Monoclinic Mg2Ni10As3P from first principles

This crystal was modelled from MgNi5P2 (Immm) by replacing 75% of the P by As in an ordered pattern.

Our DFT code relaxed the cell in r2SCAN, with our DFT code's soft PAW datasets, plane waves to 500 eV, Gaussian smearing of 0.1 eV. A copy was also relaxed with the hybrid HSE06 (our DFT code) and the machine-learned potential PET-OMat-S.

Computing times, on virtual CPUs of a shared AMD EPYC server
Method | k-points | One run
r2SCAN (our DFT code) | 6×6×5 | 5.8 min on 1 CPU
r2SCAN (VASP) | 6×6×5 | not given
r2SCAN (our DFT code, second run) | 6×6×5 | 6.3 min on 2 CPUs
HSE03 (our DFT code) | 6×6×5 | 6.2 min on 12 CPUs
HSE06 (our DFT code) | 6×6×5 | 3.4 min on 16 CPUs
PET-OMat-S | n/a | under 1 s on 1 CPU
One run is the wall time to compute the 16-atom cell from scratch, at fixed geometry with those k-points, plus any analysis of its bands, orbitals and charges, which differs between methods.

The properties listed below are for a state with no moment on Ni. The formation energy's elemental references include orthorhombic P. HSE06 tends to make a metal's bands too wide and its moments too large, so a GGA is often nearer to measurement. The density of states is a broadened average over interpolated bands, and can be 20% or more from the value at the Fermi level itself.

data_Mg2Ni10As3P
_symmetry_space_group_name_H-M 'C2'
_symmetry_Int_Tables_number 5
_cell_length_a 7.449
_cell_length_b 8.96
_cell_length_c 7.008
_cell_angle_alpha 90
_cell_angle_beta 118.11
_cell_angle_gamma 90
loop_
_atom_site_label
_atom_site_fract_x
_atom_site_fract_y
_atom_site_fract_z
Mg1 0.0042 0.9953 0.2456
As1 0 0.2452 0.5
As2 0 0.2464 0
As3 0 0.7551 0.5
P1 0 0.7474 0
Ni1 0 0.501 0.5
Ni2 0 0.5019 0
Ni3 0.1894 0.3604 0.3445
Ni4 0.2945 0.8566 0.1466
Ni5 0.3122 0.1455 0.663
Ni6 0.3108 0.1437 0.1485

At 0 K, PBEsol in our DFT code finds no imaginary vibration at the zone centre. Its r2SCAN energy of mixing from MgNi5P2 and MgNi5As2 in the Immm structure is +3 meV/atom.

Formation energy (eV/atom): r2SCAN gives −0.313, HSE06 gives −0.338, PET-OMat-S gives −0.308
Volume per atom (Å³): r2SCAN gives 12.89, HSE06 gives 12.89, PET-OMat-S gives 13.23
Bulk modulus (GPa): PET-OMat-S gives 137
Density of states within 0.4 eV of E_F (states/eV per atom): r2SCAN gives 0.59, HSE06 gives 0.38

It has no band gap in r2SCAN, and the states at the Fermi level are mainly Ni d. It has none in HSE03 or HSE06 either.